Relaxed structures: Ga7AlP8

One point defect at a time was put into Ga7AlP8: P vacancy (site 3 of 6); Ga vacancy (site 3 of 5); H interstitial. The perfect cell has 32 atoms. Its lattice was held, and the atoms relaxed.

Ga7AlP8 (Pm), relaxed in r2SCAN+D3(BJ):
{"group": "Pm", "cell": {"a": 6.31, "b": 7.663, "c": 6.628, "beta": 90.01}, "sites": [["Al", "1b", 0.4994, 0.5, 0.1666], ["Ga", "1a", 0.0002, 0, 0.8334], ["Ga", "1a", 0.5002, 0, 0.1669], ["Ga", "1b", 0.0002, 0.5, 0.833], ["Ga", "2c", 0.0003, 0.2497, 0.3335], ["Ga", "2c", 0.5001, 0.2496, 0.6666], ["P", "1a", 0.374, 0, 0.8337], ["P", "1a", 0.874, 0, 0.1668], ["P", "1b", 0.3738, 0.5, 0.8324], ["P", "1b", 0.8739, 0.5, 0.1668], ["P", "2c", 0.3739, 0.2495, 0.3333], ["P", "2c", 0.8739, 0.2499, 0.6668]]}

A neutral P vacancy (site 3 of 6) in Ga7AlP8 (Pm), 32-atom cell, relaxed in r2SCAN:
31
Lattice="6.3396 0 6.6568 -6.3392 0 6.6564 -6.3394 -7.6963 -0.0002" pbc="T T T"
Ga -0.023 0 0.534
P -3.971 -3.849 1.124
P -0.762 -1.844 2.079
Ga -3.15 -5.802 2.176
Ga -3.12 -1.95 2.218
Ga -6.351 -5.79 4.349
Ga -0.012 -1.906 4.349
P -3.954 -5.73 4.402
P 2.386 -1.966 4.403
P -3.949 -1.902 4.435
Ga -3.081 0 5.524
Ga 2.734 0 5.544
P -7.121 -3.903 5.576
Al -3.152 -3.812 5.568
P -0.782 -3.793 5.576
P -0.729 0 5.559
P -3.985 0 7.69
Ga -6.352 -3.898 7.835
P -3.97 -3.847 7.781
Ga -0.013 -3.798 7.835
Ga -0.016 0 7.839
P 2.381 0 7.817
P -0.762 -5.853 8.736
Ga -3.149 -1.895 8.832
Ga -3.12 -5.746 8.875
P -7.121 -5.813 9.041
P -0.781 -1.883 9.041
P -3.949 -5.794 11.092
Ga -6.343 -5.893 11.376
Ga -0.003 -1.803 11.376
Al -3.152 -3.884 12.225

A neutral P vacancy (site 3 of 6) in Ga7AlP8 (Pm), 32-atom cell, relaxed in PBEsol:
31
Lattice="6.3212 0 6.6425 -6.3212 0 6.6425 -6.3212 -7.6782 0" pbc="T T T"
Ga -0.055 0 0.801
P -3.967 -3.831 1.125
P -0.788 -1.871 2.145
Ga -3.157 -5.774 2.18
Ga -3.156 -1.917 2.232
Ga -6.293 -5.768 4.384
P -3.913 -5.757 4.411
P -4.002 -1.881 4.442
Ga 0.028 -1.911 4.384
P 2.408 -1.921 4.411
P -7.114 -3.833 5.548
Al -3.173 -3.81 5.543
P -0.793 -3.845 5.548
Ga -3.107 0 5.53
P -0.755 0 5.532
Ga 3.208 0 5.504
P -3.988 0 7.704
P 2.417 0 7.727
Ga -6.338 -3.866 7.796
P -3.967 -3.847 7.767
Ga -0.017 -3.812 7.796
Ga 0.025 0 7.755
P -0.788 -5.807 8.787
Ga -3.157 -1.904 8.823
P -7.11 -5.804 8.938
Ga -3.156 -5.761 8.874
P -0.789 -1.874 8.938
P -4.002 -5.797 11.085
Ga -6.405 -5.933 11.244
Ga -0.084 -1.745 11.244
Al -3.173 -3.868 12.185

A neutral P vacancy (site 3 of 6) in Ga7AlP8 (Pm), 32-atom cell, relaxed in r2SCAN+D3(BJ):
31
Lattice="6.3105 0 6.6282 -6.3094 0 6.6271 -6.31 -7.6627 -0.0005" pbc="T T T"
Ga -0.03 0 0.492
P -3.954 -3.831 1.12
P -0.757 -1.829 2.063
Ga -3.136 -5.779 2.162
Ga -3.104 -1.942 2.211
Ga -6.318 -5.768 4.324
Ga -0.008 -1.895 4.325
P -3.93 -5.705 4.382
P 2.38 -1.958 4.382
P -3.937 -1.891 4.417
Al -3.138 -3.792 5.544
Ga -3.063 0 5.5
P -0.722 0 5.536
Ga 2.74 0 5.52
P -7.087 -3.892 5.553
P -0.777 -3.771 5.553
P -3.953 -3.831 7.748
P -3.975 0 7.652
Ga -6.325 -3.885 7.806
Ga -0.015 -3.778 7.806
Ga -0.011 0 7.806
P 2.376 0 7.784
P -0.756 -5.834 8.691
Ga -3.103 -5.721 8.839
Ga -3.136 -1.884 8.79
P -7.088 -5.792 9.011
P -0.778 -1.871 9.012
P -3.936 -5.771 11.044
Ga -6.32 -5.873 11.342
Ga -0.01 -1.79 11.342
Al -3.138 -3.871 12.171

A neutral Ga vacancy (site 3 of 5) in Ga7AlP8 (Pm), 32-atom cell, spin-polarized, relaxed in r2SCAN:
31
Lattice="6.3396 0 6.6568 -6.3392 0 6.6564 -6.3394 -7.6963 -0.0002" pbc="T T T"
P -3.969 -3.863 1.124
Ga -0.027 0 1.106
Ga -3.171 -1.914 2.195
P -0.8 -1.924 2.228
Ga -3.176 -5.797 2.253
Ga -6.298 -5.783 4.441
P -3.98 -1.923 4.429
Ga 0.041 -1.913 4.441
P -3.948 -5.83 4.471
P 2.392 -1.866 4.471
P -7.135 -3.858 5.544
Al -3.174 -3.876 5.546
P -0.796 -3.838 5.544
Ga -3.172 0 5.541
P -0.807 0 5.542
P 2.378 0 7.731
Ga 0.001 -3.853 7.769
Ga -6.338 -3.843 7.769
P -3.969 -3.834 7.78
P -3.982 0 7.754
Ga 0.022 0 7.753
P -7.141 -5.775 8.862
Ga -3.171 -5.782 8.851
P -0.799 -5.772 8.885
Ga -3.176 -1.9 8.909
P -0.801 -1.921 8.863
Ga -6.362 -5.774 11.088
P -3.98 -5.773 11.085
Ga -0.023 -1.923 11.088
Al -3.174 -3.821 12.202
P -0.804 0 12.199

A neutral Ga vacancy (site 3 of 5) in Ga7AlP8 (Pm), 32-atom cell, spin-polarized, relaxed in PBEsol (doubtful):
31
Lattice="6.3212 0 6.6425 -6.3212 0 6.6425 -6.3212 -7.6782 0" pbc="T T T"
Ga -0.032 0 1.021
P -3.954 -3.858 1.135
Ga -3.175 -1.864 2.155
P -0.792 -1.902 2.219
Ga -3.17 -5.792 2.298
Ga -6.243 -5.769 4.43
P -3.974 -1.91 4.4
Ga 0.078 -1.91 4.43
P -3.893 -5.938 4.55
P 2.428 -1.74 4.55
Al -3.173 -3.885 5.518
P -7.104 -3.84 5.522
P -0.783 -3.838 5.522
Ga -3.156 0 5.533
P -0.801 0 5.534
P 2.415 0 7.525
P -3.971 0 7.748
Ga 0.062 0 7.743
Ga -6.326 -3.832 7.758
P -3.954 -3.821 7.778
Ga -0.005 -3.846 7.758
Ga -3.175 -5.814 8.797
P -7.114 -5.77 8.858
P -0.792 -5.776 8.862
Ga -3.17 -1.887 8.941
P -0.792 -1.908 8.858
P -3.974 -5.768 11.042
Ga -6.35 -5.83 11.104
Ga -0.029 -1.848 11.104
Al -3.173 -3.793 12.161
P -1.025 0 12.17

A neutral Ga vacancy (site 3 of 5) in Ga7AlP8 (Pm), 32-atom cell, spin-polarized, relaxed in r2SCAN+D3(BJ):
31
Lattice="6.3105 0 6.6282 -6.3094 0 6.6271 -6.31 -7.6627 -0.0005" pbc="T T T"
P -3.949 -3.849 1.122
Ga -0.034 0 1.097
Ga -3.161 -5.776 2.247
Ga -3.157 -1.902 2.181
P -0.795 -1.916 2.221
Ga -6.261 -5.761 4.424
P -3.966 -1.913 4.406
Ga 0.049 -1.901 4.424
P -3.916 -5.826 4.466
P 2.394 -1.836 4.467
Al -3.16 -3.859 5.521
P -7.1 -3.844 5.518
P -0.79 -3.819 5.519
Ga -3.158 0 5.516
P -0.805 0 5.518
Ga -6.308 -3.826 7.735
P -3.949 -3.813 7.749
Ga 0.002 -3.837 7.736
P -3.968 0 7.719
Ga 0.032 0 7.715
P 2.381 0 7.667
P -7.105 -5.753 8.821
Ga -3.157 -5.76 8.808
P -0.794 -5.747 8.849
P -0.795 -1.91 8.822
Ga -3.161 -1.886 8.875
Ga -6.339 -5.752 11.041
P -3.966 -5.749 11.034
Ga -0.029 -1.911 11.042
Al -3.16 -3.804 12.148
P -0.833 0 12.147

A neutral H interstitial in Ga7AlP8 (Pm), 32-atom cell, spin-polarized, relaxed in r2SCAN:
33
Lattice="6.3396 0 6.6568 -6.3392 0 6.6564 -6.3394 -7.6963 -0.0002" pbc="T T T"
P -3.951 -3.848 1.067
Ga 0.016 -0.047 1.064
Ga -3.184 -5.769 2.199
Ga -3.184 -1.927 2.199
P -0.82 -1.887 2.265
Ga -6.329 -5.828 4.312
P -3.976 -5.773 4.423
P -3.976 -1.924 4.423
P 2.317 -1.888 4.406
Ga -0.041 -1.883 4.464
P -7.326 -3.848 5.02
Ga -9.524 -7.689 5.532
P -7.161 -7.644 5.534
P -0.825 -3.848 5.528
Ga 3.155 -0.007 5.533
Al -3.206 -3.848 5.551
H -6.788 -3.848 6.495
P -3.963 -7.688 7.747
Ga -6.323 -7.649 7.721
Ga 0.007 -3.848 7.731
P -3.963 -0.008 7.747
P -3.914 -3.848 7.814
Ga -6.225 -3.848 8.104
P -0.778 -5.815 8.778
P -0.778 -1.882 8.778
P -7.16 -5.809 8.921
Ga -3.136 -5.792 8.876
Ga -3.136 -1.904 8.876
Ga 0.01 -1.869 10.969
Ga -6.38 -5.813 11.12
P -4.022 -5.808 11.062
Al -3.276 -3.848 12.105
P -0.821 -0.052 12.191

A neutral H interstitial in Ga7AlP8 (Pm), 32-atom cell, spin-polarized, relaxed in PBEsol:
33
Lattice="6.3212 0 6.6425 -6.3212 0 6.6425 -6.3212 -7.6782 0" pbc="T T T"
P -3.943 -3.839 1.067
Ga 0.02 -0.045 1.061
Ga -3.18 -5.757 2.192
Ga -3.18 -1.922 2.192
P -0.824 -1.878 2.256
Ga -6.304 -5.82 4.304
P -3.959 -5.763 4.411
P -3.959 -1.915 4.411
P 2.308 -1.883 4.391
Ga -0.044 -1.88 4.453
P -7.297 -3.839 5.017
Ga -9.496 -7.668 5.52
P -7.141 -7.626 5.523
Al -3.196 -3.839 5.534
P -0.82 -3.839 5.515
Ga 3.146 -0.01 5.52
H -6.781 -3.839 6.476
P -3.949 -7.668 7.73
Ga -6.302 -7.633 7.703
Ga 0.005 -3.839 7.716
P -3.949 -0.01 7.73
P -3.903 -3.839 7.795
Ga -6.202 -3.839 8.118
P -0.776 -5.798 8.761
P -0.776 -1.88 8.761
P -7.145 -5.8 8.898
Ga -3.125 -5.777 8.859
Ga -3.125 -1.902 8.859
Ga 0.017 -1.858 10.946
P -4.014 -5.795 11.034
Ga -6.366 -5.798 11.095
Al -3.276 -3.839 12.079
P -0.819 -0.052 12.166

A neutral H interstitial in Ga7AlP8 (Pm), 32-atom cell, spin-polarized, relaxed in r2SCAN+D3(BJ):
33
Lattice="6.3105 0 6.6282 -6.3094 0 6.6271 -6.31 -7.6627 -0.0005" pbc="T T T"
P -3.933 -3.831 1.063
Ga 0.017 -0.048 1.059
Ga -3.17 -5.745 2.189
Ga -3.17 -1.918 2.189
P -0.818 -1.879 2.253
Ga -6.298 -5.803 4.293
P -3.956 -5.748 4.403
P -3.956 -1.915 4.403
Ga -0.042 -1.875 4.444
P 2.305 -1.879 4.386
P -7.293 -3.831 4.997
Ga -9.479 -7.656 5.508
P -7.128 -7.61 5.509
Al -3.191 -3.831 5.527
P -0.821 -3.831 5.503
Ga 3.141 -0.007 5.509
H -6.754 -3.831 6.468
P -3.944 -7.654 7.714
Ga -6.292 -7.615 7.686
Ga 0.007 -3.831 7.698
P -3.944 -0.008 7.714
P -3.895 -3.831 7.78
Ga -6.195 -3.831 8.071
P -0.773 -5.79 8.738
P -0.773 -1.873 8.738
Ga -3.12 -5.767 8.839
Ga -3.12 -1.896 8.839
P -7.127 -5.784 8.88
Ga 0.012 -1.86 10.921
P -4.004 -5.783 11.014
Ga -6.351 -5.788 11.072
Al -3.262 -3.831 12.054
P -0.817 -0.052 12.137
